Relaxed structures: MnSb2O6

In MnSb2O6, a fraction x of the Sb atoms was replaced by Bi. Every composition used one cell of 9 atoms with 2 of these sites, and the atoms and the lattice relaxed.

MnSb2O6 (P-31m), spin-polarized, relaxed in LDA (VASP):
{"group": "P-31m", "cell": {"a": 5.2, "c": 4.483}, "sites": [["Mn", "1a", 0, 0, 0], ["O", "6k", 0, 0.3503, 0.2611], ["Sb", "2d", "1/3", "2/3", 0.5]]}

MnSb2O6 (P-31m), spin-polarized, relaxed in rMS-RPBEl (VASP):
{"group": "P-31m", "cell": {"a": 5.257, "c": 4.763}, "sites": [["Mn", "1a", 0, 0, 0], ["O", "6k", 0, 0.3569, 0.2708], ["Sb", "2d", "1/3", "2/3", 0.5]]}

MnSb2O6 (P-31m), spin-polarized, relaxed in HISS (our DFT code):
{"group": "P-31m", "cell": {"a": 5.177, "c": 4.66}, "sites": [["Mn", "1a", 0, 0, 0], ["O", "6k", 0, 0.3593, 0.2743], ["Sb", "2d", "1/3", "2/3", 0.5]]}

MnBiSbO6 (P312), spin-polarized, relaxed in PBEsol (our DFT code) (doubtful):
{"group": "P312", "cell": {"a": 5.333, "c": 4.328}, "sites": [["Bi", "1d", "1/3", "2/3", 0.5], ["Mn", "1a", 0, 0, 0], ["O", "6l", 0.3288, 0.0286, 0.2412], ["Sb", "1f", "2/3", "1/3", 0.5]]}

MnBiSbO6 (P312), spin-polarized, relaxed in LDA (VASP) (doubtful):
{"group": "P312", "cell": {"a": 5.298, "c": 4.268}, "sites": [["Bi", "1d", "1/3", "2/3", 0.5], ["Mn", "1a", 0, 0, 0], ["O", "6l", 0.3262, 0.0287, 0.2397], ["Sb", "1f", "2/3", "1/3", 0.5]]}

MnBiSbO6 (P312), spin-polarized, relaxed in rMS-RPBEl (VASP):
{"group": "P312", "cell": {"a": 5.398, "c": 4.712}, "sites": [["Bi", "1d", "1/3", "2/3", 0.5], ["Mn", "1a", 0, 0, 0], ["O", "6l", 0.3569, 0.0166, 0.263], ["Sb", "1f", "2/3", "1/3", 0.5]]}

MnBiSbO6 (P312), spin-polarized, relaxed in HSE06 (our DFT code):
{"group": "P312", "cell": {"a": 5.33, "c": 4.67}, "sites": [["Bi", "1d", "1/3", "2/3", 0.5], ["Mn", "1a", 0, 0, 0], ["O", "6l", 0.3602, 0.0139, 0.2671], ["Sb", "1f", "2/3", "1/3", 0.5]]}

MnBiSbO6 (P312), spin-polarized, relaxed in HISS (our DFT code):
{"group": "P312", "cell": {"a": 5.298, "c": 4.645}, "sites": [["Bi", "1d", "1/3", "2/3", 0.5], ["Mn", "1a", 0, 0, 0], ["O", "6l", 0.3614, 0.0132, 0.2694], ["Sb", "1f", "2/3", "1/3", 0.5]]}

MnBi2O6 (P-31m), spin-polarized, not the ground state, relaxed in r2SCAN (our DFT code):
{"group": "P-31m", "cell": {"a": 5.465, "c": 4.342}, "sites": [["Bi", "2d", "1/3", "2/3", 0.5], ["Mn", "1a", 0, 0, 0], ["O", "6k", 0, 0.3049, 0.2327]]}

MnBi2O6 (P-31m), spin-polarized, not the ground state, relaxed in rMS-RPBEl (VASP):
{"group": "P-31m", "cell": {"a": 5.5, "c": 4.42}, "sites": [["Bi", "2d", "1/3", "2/3", 0.5], ["Mn", "1a", 0, 0, 0], ["O", "6k", 0, 0.3033, 0.2314]]}

MnBi2O6 (P-31m), spin-polarized, not the ground state, relaxed in HSE06 (our DFT code) (doubtful):
{"group": "P-31m", "cell": {"a": 5.453, "c": 4.646}, "sites": [["Bi", "2d", "1/3", "2/3", 0.5], ["Mn", "1a", 0, 0, 0], ["O", "6k", 0, 0.3477, 0.2613]]}

MnBi2O6 (P-31m), spin-polarized, not the ground state, relaxed in HISS (our DFT code) (doubtful):
{"group": "P-31m", "cell": {"a": 5.418, "c": 4.628}, "sites": [["Bi", "2d", "1/3", "2/3", 0.5], ["Mn", "1a", 0, 0, 0], ["O", "6k", 0, 0.3499, 0.264]]}
